Orthorhombic NiPd2CuSn2 from first principles

This crystal was built from NiAu2CuSn2 (Immm; itself made from CuAuSn by substitution) by replacing Au by Pd.

Structure relaxed by PBEsol in the program VASP. Relaxed separately: the machine-learned potential PET-OMat-S.

Computing times, on virtual CPUs of a shared Intel Xeon server
Method | k-points | One run
PBEsol (VASP) | 10×10×10 | 2.7 min on 4 CPUs
PET-OMat-S | n/a | under 1 s on 1 CPU
One run is the wall time to compute the 6-atom cell from scratch, at fixed geometry with those k-points, plus any analysis of its bands, orbitals and charges, which differs between methods.

A machine-learned potential finds that this structure, once disturbed, distorts and gains at least 27 meV per atom. The properties listed below are for a state with no moment on Ni. The density of states is a broadened average over interpolated bands, and can be 20% or more from the value at the Fermi level itself.

The crystal is orthorhombic (Immm). Its primitive cell in fractional coordinates:
a, b, c = 3.663, 4.056, 7.024 Å; α, β, γ = 106.78°, 74.88°, 90°
Ni 0 0.5 0
Cu 0.5 0 0
Sn 0.6529 0.3471 0.6941
Sn 0.3471 0.6529 0.3059
Pd 0.8618 0.1382 0.2765
Pd 0.1382 0.8618 0.7235

At 0 K, PET-OMat-S finds it unstable against strain.

Property | PBEsol | PET-OMat-S
Formation energy (eV/atom) | −0.295 | −0.269
Volume per atom (Å³) | 16.02 | 16.76
Density of states at E_F (states/eV per atom) | 0.52 | n/a

It has no band gap in PBEsol.